Relaxed structures: LaTa2Ir2

In LaTa2Ir2, one Ir atom in 10 was replaced by Mn, Co or Au. All runs used one cell of 25 atoms, in which the atoms and the lattice relaxed.

LaTa2Ir2 (I4/mmm), relaxed in r2SCAN+rVV10+SOC:
{"group": "I4/mmm", "cell": {"a": 4.444, "c": 10.628}, "sites": [["Ir", "4e", 0, 0, 0.373], ["La", "2a", 0, 0, 0], ["Ta", "4d", 0, 0.5, 0.25]]}

Mn substituting for Ir in LaTa2Ir2 (I4/mmm), 1 in 10, relaxed in r2SCAN:
{"group": "I4", "cell": {"a": 9.929, "c": 10.645}, "sites": [["Ir", "2a", 0, 0, 0.2247], ["Ir", "8c", 0.0996, 0.3001, 0.4727], ["Ir", "8c", 0.1001, 0.3008, 0.7266], ["La", "2a", 0, 0, 0.6002], ["La", "8c", 0.1006, 0.2985, 0.0998], ["Mn", "2a", 0, 0, 0.9706], ["Ta", "4b", 0, 0.5, 0.3491], ["Ta", "8c", 0.0966, 0.8065, 0.8533], ["Ta", "8c", 0.1009, 0.7999, 0.3492]]}

Mn substituting for Ir in LaTa2Ir2 (I4/mmm), 1 in 10, relaxed in PBEsol:
{"group": "I4", "cell": {"a": 9.875, "c": 10.513}, "sites": [["Ir", "2a", 0, 0, 0.2219], ["Ir", "8c", 0.0994, 0.2997, 0.4735], ["Ir", "8c", 0.0999, 0.3003, 0.7261], ["La", "2a", 0, 0, 0.6002], ["La", "8c", 0.101, 0.2991, 0.1], ["Mn", "2a", 0, 0, 0.9716], ["Ta", "4b", 0, 0.5, 0.3493], ["Ta", "8c", 0.0968, 0.8063, 0.8538], ["Ta", "8c", 0.1008, 0.8002, 0.3486]]}

Mn substituting for Ir in LaTa2Ir2 (I4/mmm), 1 in 10, relaxed in r2SCAN+rVV10+SOC:
{"group": "I4", "cell": {"a": 9.89, "c": 10.594}, "sites": [["Ir", "2a", 0, 0, 0.2222], ["Ir", "8c", 0.0995, 0.2998, 0.4736], ["Ir", "8c", 0.0998, 0.3004, 0.7257], ["La", "2a", 0, 0, 0.5999], ["La", "8c", 0.1011, 0.2993, 0.0999], ["Mn", "2a", 0, 0, 0.973], ["Ta", "4b", 0, 0.5, 0.3492], ["Ta", "8c", 0.0968, 0.8064, 0.8539], ["Ta", "8c", 0.1008, 0.8001, 0.3486]]}

Mn substituting for Ir in LaTa2Ir2 (I4/mmm), 1 in 10, relaxed in HSE06:
{"group": "I4", "cell": {"a": 9.897, "c": 10.635}, "sites": [["Ir", "2a", 0, 0, 0.2254], ["Ir", "8c", 0.0997, 0.3003, 0.4731], ["Ir", "8c", 0.1002, 0.301, 0.7261], ["La", "2a", 0, 0, 0.6002], ["La", "8c", 0.1006, 0.2983, 0.0999], ["Mn", "2a", 0, 0, 0.9693], ["Ta", "4b", 0, 0.5, 0.3489], ["Ta", "8c", 0.0963, 0.8068, 0.8534], ["Ta", "8c", 0.101, 0.7999, 0.3494]]}

Co substituting for Ir in LaTa2Ir2 (I4/mmm), 1 in 10, relaxed in r2SCAN:
{"group": "I4", "cell": {"a": 9.94, "c": 10.627}, "sites": [["Co", "2a", 0, 0, 0.9669], ["Ir", "2a", 0, 0, 0.2219], ["Ir", "8c", 0.0996, 0.2986, 0.7289], ["Ir", "8c", 0.1001, 0.2994, 0.4717], ["La", "2a", 0, 0, 0.6002], ["La", "8c", 0.1014, 0.3009, 0.1001], ["Ta", "4b", 0, 0.5, 0.3499], ["Ta", "8c", 0.0976, 0.8043, 0.8544], ["Ta", "8c", 0.1003, 0.8004, 0.3477]]}

Co substituting for Ir in LaTa2Ir2 (I4/mmm), 1 in 10, relaxed in PBEsol:
{"group": "I4", "cell": {"a": 9.894, "c": 10.478}, "sites": [["Co", "2a", 0, 0, 0.9687], ["Ir", "2a", 0, 0, 0.219], ["Ir", "8c", 0.0993, 0.2982, 0.7282], ["Ir", "8c", 0.0999, 0.299, 0.4725], ["La", "2a", 0, 0, 0.6003], ["La", "8c", 0.1017, 0.3017, 0.1002], ["Ta", "4b", 0, 0.5, 0.3499], ["Ta", "8c", 0.0978, 0.8043, 0.8553], ["Ta", "8c", 0.1002, 0.8007, 0.3469]]}

Co substituting for Ir in LaTa2Ir2 (I4/mmm), 1 in 10, relaxed in r2SCAN+rVV10+SOC:
{"group": "I4", "cell": {"a": 9.903, "c": 10.571}, "sites": [["Co", "2a", 0, 0, 0.9687], ["Ir", "2a", 0, 0, 0.2195], ["Ir", "8c", 0.0994, 0.2984, 0.7277], ["Ir", "8c", 0.1, 0.2993, 0.4729], ["La", "2a", 0, 0, 0.6002], ["La", "8c", 0.1015, 0.3014, 0.1002], ["Ta", "4b", 0, 0.5, 0.3499], ["Ta", "8c", 0.0977, 0.8043, 0.8548], ["Ta", "8c", 0.1003, 0.8006, 0.3473]]}

Co substituting for Ir in LaTa2Ir2 (I4/mmm), 1 in 10, relaxed in HSE06:
{"group": "I4", "cell": {"a": 9.907, "c": 10.622}, "sites": [["Co", "2a", 0, 0, 0.9666], ["Ir", "2a", 0, 0, 0.2215], ["Ir", "8c", 0.0996, 0.2985, 0.7286], ["Ir", "8c", 0.1002, 0.2994, 0.4719], ["La", "2a", 0, 0, 0.6002], ["La", "8c", 0.1018, 0.3016, 0.1003], ["Ta", "4b", 0, 0.5, 0.3498], ["Ta", "8c", 0.0975, 0.8043, 0.8547], ["Ta", "8c", 0.1004, 0.8004, 0.3475]]}

Au substituting for Ir in LaTa2Ir2 (I4/mmm), 1 in 10, relaxed in r2SCAN:
{"group": "I4", "cell": {"a": 10.02, "c": 10.696}, "sites": [["Au", "2a", 0, 0, 0.9772], ["Ir", "2a", 0, 0, 0.2349], ["Ir", "8c", 0.1002, 0.2995, 0.7289], ["Ir", "8c", 0.1004, 0.3007, 0.4715], ["La", "2a", 0, 0, 0.5987], ["La", "8c", 0.0985, 0.2989, 0.0994], ["Ta", "4b", 0, 0.5, 0.3505], ["Ta", "8c", 0.0999, 0.7996, 0.3519], ["Ta", "8c", 0.1029, 0.7937, 0.8454]]}

Au substituting for Ir in LaTa2Ir2 (I4/mmm), 1 in 10, relaxed in PBEsol:
{"group": "I4", "cell": {"a": 9.962, "c": 10.569}, "sites": [["Au", "2a", 0, 0, 0.9792], ["Ir", "2a", 0, 0, 0.2343], ["Ir", "8c", 0.1003, 0.2997, 0.7277], ["Ir", "8c", 0.1005, 0.3008, 0.4725], ["La", "2a", 0, 0, 0.5984], ["La", "8c", 0.0987, 0.2991, 0.0993], ["Ta", "4b", 0, 0.5, 0.3502], ["Ta", "8c", 0.1, 0.7994, 0.3519], ["Ta", "8c", 0.1025, 0.7942, 0.8455]]}

Au substituting for Ir in LaTa2Ir2 (I4/mmm), 1 in 10, relaxed in r2SCAN+rVV10+SOC:
{"group": "I4", "cell": {"a": 9.975, "c": 10.652}, "sites": [["Au", "2a", 0, 0, 0.9774], ["Ir", "2a", 0, 0, 0.2335], ["Ir", "8c", 0.1002, 0.2995, 0.7277], ["Ir", "8c", 0.1004, 0.3006, 0.4728], ["La", "2a", 0, 0, 0.5987], ["La", "8c", 0.0985, 0.2988, 0.0994], ["Ta", "4b", 0, 0.5, 0.3505], ["Ta", "8c", 0.1, 0.7996, 0.3518], ["Ta", "8c", 0.1027, 0.794, 0.8457]]}

Au substituting for Ir in LaTa2Ir2 (I4/mmm), 1 in 10, relaxed in HSE06:
{"group": "I4", "cell": {"a": 9.992, "c": 10.687}, "sites": [["Au", "2a", 0, 0, 0.9778], ["Ir", "2a", 0, 0, 0.2348], ["Ir", "8c", 0.1002, 0.2994, 0.7286], ["Ir", "8c", 0.1005, 0.3007, 0.4718], ["La", "2a", 0, 0, 0.5987], ["La", "8c", 0.0983, 0.2987, 0.0994], ["Ta", "4b", 0, 0.5, 0.3506], ["Ta", "8c", 0.1, 0.7996, 0.3521], ["Ta", "8c", 0.103, 0.7934, 0.845]]}
